Relaxed structures: In2O3

One point defect at a time was put into In2O3: O vacancy (site 2 of 3); O vacancy (site 3 of 3). The perfect cell has 35 atoms. Its lattice was held, and the atoms relaxed.

In2O3 (R3m), relaxed in PBEsol+D3 (SIESTA):
{"group": "R3m", "cell": {"a": 3.538, "c": 18.72}, "sites": [["In", "3a", 0, 0, 0.3093], ["In", "3a", 0, 0, 0.813], ["O", "3a", 0, 0, 0.1916], ["O", "3a", 0, 0, 0.4224], ["O", "3a", 0, 0, 0.9608]]}

A neutral O vacancy (site 2 of 3) in In2O3 (R3m), 35-atom cell, relaxed in r2SCAN (our DFT code):
{"group": "R3", "cell": {"a": 9.278, "c": 18.907}, "sites": [["In", "3a", 0, 0, 0.3621], ["In", "3a", 0, 0, 0.9086], ["In", "9b", 0.0432, 0.2328, 0.5725], ["In", "9b", 0.053, 0.2434, 0.0756], ["In", "9b", 0.1316, 0.7204, 0.8977], ["In", "9b", 0.1449, 0.7228, 0.4066], ["O", "3a", 0, 0, 0.534], ["O", "3a", 0, 0, 0.737], ["O", "9b", 0.0405, 0.2187, 0.4146], ["O", "9b", 0.0468, 0.2339, 0.1935], ["O", "9b", 0.0471, 0.2357, 0.9623], ["O", "9b", 0.1277, 0.7108, 0.2943], ["O", "9b", 0.1443, 0.7189, 0.7569], ["O", "9b", 0.1571, 0.7246, 0.5215]]}

A neutral O vacancy (site 2 of 3) in In2O3 (R3m), 35-atom cell, relaxed in PBEsol (our DFT code):
{"group": "R3", "cell": {"a": 9.288, "c": 18.854}, "sites": [["In", "3a", 0, 0, 0.0765], ["In", "3a", 0, 0, 0.6229], ["In", "9b", 0.0429, 0.2324, 0.2867], ["In", "9b", 0.053, 0.2432, 0.7899], ["In", "9b", 0.1311, 0.7207, 0.6112], ["In", "9b", 0.1449, 0.7227, 0.1206], ["O", "3a", 0, 0, 0.2475], ["O", "3a", 0, 0, 0.4505], ["O", "9b", 0.0405, 0.2185, 0.129], ["O", "9b", 0.0469, 0.2338, 0.9082], ["O", "9b", 0.0472, 0.2356, 0.6765], ["O", "9b", 0.1272, 0.7101, 0.0081], ["O", "9b", 0.144, 0.7189, 0.4729], ["O", "9b", 0.1583, 0.7256, 0.2357]]}

A neutral O vacancy (site 2 of 3) in In2O3 (R3m), 35-atom cell, relaxed in PBEsol+D3 (SIESTA):
{"group": "R3", "cell": {"a": 9.362, "c": 18.72}, "sites": [["In", "3a", 0, 0, 0.3633], ["In", "3a", 0, 0, 0.9098], ["In", "9b", 0.0429, 0.2318, 0.5703], ["In", "9b", 0.0527, 0.2434, 0.0759], ["In", "9b", 0.1309, 0.7214, 0.8958], ["In", "9b", 0.1458, 0.7235, 0.4054], ["O", "3a", 0, 0, 0.5303], ["O", "3a", 0, 0, 0.731], ["O", "9b", 0.0407, 0.2182, 0.4191], ["O", "9b", 0.0466, 0.2328, 0.1946], ["O", "9b", 0.0471, 0.2365, 0.9621], ["O", "9b", 0.1268, 0.7096, 0.2921], ["O", "9b", 0.1428, 0.7187, 0.7612], ["O", "9b", 0.1617, 0.7261, 0.5213]]}

A neutral O vacancy (site 3 of 3) in In2O3 (R3m), 35-atom cell, relaxed in r2SCAN (our DFT code):
{"group": "R3", "cell": {"a": 9.278, "c": 18.907}, "sites": [["In", "3a", 0, 0, 0.3352], ["In", "3a", 0, 0, 0.8252], ["In", "9b", 0.0482, 0.241, 0.5029], ["In", "9b", 0.0512, 0.2513, 0.9995], ["In", "9b", 0.139, 0.7112, 0.3297], ["In", "9b", 0.1448, 0.7178, 0.8336], ["O", "3a", 0, 0, 0.1717], ["O", "3a", 0, 0, 0.7177], ["O", "9b", 0.0424, 0.2324, 0.6172], ["O", "9b", 0.0471, 0.2291, 0.8566], ["O", "9b", 0.0513, 0.2429, 0.3902], ["O", "9b", 0.1411, 0.7144, 0.1748], ["O", "9b", 0.1465, 0.7105, 0.9513], ["O", "9b", 0.1504, 0.7177, 0.7175]]}

A neutral O vacancy (site 3 of 3) in In2O3 (R3m), 35-atom cell, relaxed in PBEsol (our DFT code):
{"group": "R3", "cell": {"a": 9.288, "c": 18.854}, "sites": [["In", "3a", 0, 0, 0.4781], ["In", "3a", 0, 0, 0.966], ["In", "9b", 0.0488, 0.2424, 0.6458], ["In", "9b", 0.0522, 0.2547, 0.1424], ["In", "9b", 0.1376, 0.7102, 0.4714], ["In", "9b", 0.1453, 0.7188, 0.9756], ["O", "3a", 0, 0, 0.3152], ["O", "3a", 0, 0, 0.8586], ["O", "9b", 0.0417, 0.2327, 0.7602], ["O", "9b", 0.0474, 0.2266, 0.0024], ["O", "9b", 0.0535, 0.2434, 0.5333], ["O", "9b", 0.1409, 0.7148, 0.3191], ["O", "9b", 0.1476, 0.7109, 0.0943], ["O", "9b", 0.1532, 0.7168, 0.8586]]}

A neutral O vacancy (site 3 of 3) in In2O3 (R3m), 35-atom cell, relaxed in PBEsol+D3 (SIESTA):
{"group": "R3", "cell": {"a": 9.362, "c": 18.72}, "sites": [["In", "3a", 0, 0, 0.3364], ["In", "3a", 0, 0, 0.8206], ["In", "9b", 0.0486, 0.2441, 0.5029], ["In", "9b", 0.0532, 0.2541, 0.9986], ["In", "9b", 0.1367, 0.7102, 0.3252], ["In", "9b", 0.145, 0.7194, 0.8319], ["O", "3a", 0, 0, 0.1696], ["O", "3a", 0, 0, 0.7124], ["O", "9b", 0.0416, 0.2352, 0.6178], ["O", "9b", 0.0481, 0.2235, 0.8629], ["O", "9b", 0.0543, 0.2436, 0.3903], ["O", "9b", 0.1405, 0.714, 0.1818], ["O", "9b", 0.1508, 0.7114, 0.9512], ["O", "9b", 0.152, 0.7155, 0.7142]]}
